Relaxed structures: TlSbF6

Films of TlSbF6 with (100) faces were cut to different thicknesses. Each has the bulk's composition, and bare surfaces. Indices refer to the conventional cell of the ordered crystal (C2/m). The in-plane lattice was held at the bulk's, and all atoms relaxed.

TlSbF6 (C2/m), relaxed in PBEsol:
{"group": "C2/m", "cell": {"a": 8.302, "b": 7.024, "c": 5.821, "beta": 113.6}, "sites": [["F", "4i", 0.2296, 0.5, 0.5003], ["F", "8j", 0.0757, 0.3096, 0.7557], ["Sb", "2d", 0, 0.5, 0.5], ["Tl", "2a", 0, 0, 0]]}

The (100) surface of TlSbF6 (C2/m), 3.8 Å film, relaxed in PBEsol:
8
Lattice="5.8528 0 0 0 6.9931 0 0 0 16.4895" pbc="T T F"
F 4.047 0 6.451
F 0.058 1.373 7.834
F 0.058 5.62 7.834
Sb 4.628 0 8.245
Tl 1.702 3.497 8.245
F 3.346 1.373 8.655
F 3.346 5.62 8.655
F 5.21 0 10.038

The (100) surface of TlSbF6 (C2/m), 7.6 Å film, relaxed in PBEsol:
16
Lattice="5.8528 0 0 0 6.9931 0 0 0 20.3052" pbc="T T F"
F 3.953 0 6.545
F 0.131 1.368 7.735
F 0.131 5.625 7.735
Sb 4.755 0 8.244
Tl 1.733 3.497 8.548
F 3.516 1.327 8.88
F 3.516 5.666 8.88
F 5.506 0 10.008
F 5.453 3.497 10.297
F 1.59 2.169 11.425
F 1.59 4.824 11.425
Tl 3.373 0 11.757
Sb 0.351 3.497 12.061
F 4.975 2.129 12.57
F 4.975 4.865 12.57
F 1.153 3.497 13.76

The (100) surface of TlSbF6 (C2/m), 11.4 Å film, relaxed in PBEsol:
24
Lattice="5.8528 0 0 0 6.9931 0 0 0 24.1209" pbc="T T F"
F 3.508 0 6.32
F 5.523 1.365 7.524
F 5.523 5.628 7.524
Sb 4.283 0 8.036
Tl 1.347 3.497 8.039
F 3.054 1.352 8.622
F 3.054 5.641 8.622
F 5.036 0 9.794
F 5.668 3.497 10.266
F 1.737 2.156 11.563
F 1.737 4.837 11.563
Tl 3.404 0 12.06
Sb 0.478 3.497 12.06
F 5.071 2.156 12.558
F 5.071 4.837 12.558
F 1.14 3.497 13.855
F 1.772 0 14.327
F 3.754 1.352 15.499
F 3.754 5.641 15.499
Sb 2.525 0 16.085
Tl 5.461 3.497 16.082
F 1.285 1.365 16.597
F 1.285 5.628 16.597
F 3.3 0 17.801

The (100) surface of TlSbF6 (C2/m), 15.3 Å film, relaxed in PBEsol:
32
Lattice="5.8528 0 0 0 6.9931 0 0 0 27.9366" pbc="T T F"
F 3.752 0 6.414
F 5.771 1.369 7.61
F 5.771 5.624 7.61
Sb 4.539 0 8.121
Tl 1.521 3.497 8.364
F 3.295 1.333 8.735
F 3.295 5.66 8.735
F 5.289 0 9.879
F 5.23 3.497 10.132
F 1.323 2.174 11.37
F 1.323 4.819 11.37
Tl 3.037 0 11.661
Sb 0.052 3.497 11.921
F 4.663 2.141 12.414
F 4.663 4.852 12.414
F 0.762 3.497 13.688
F 1.895 0 14.249
F 3.847 1.356 15.523
F 3.847 5.637 15.523
Sb 2.605 0 16.015
Tl 5.473 3.497 16.275
F 1.335 1.323 16.566
F 1.335 5.67 16.566
F 3.28 0 17.804
F 3.221 3.497 18.058
F 5.215 2.163 19.202
F 5.215 4.83 19.202
Tl 1.136 0 19.572
Sb 3.971 3.497 19.816
F 2.739 2.128 20.326
F 2.739 4.865 20.326
F 4.758 3.497 21.523
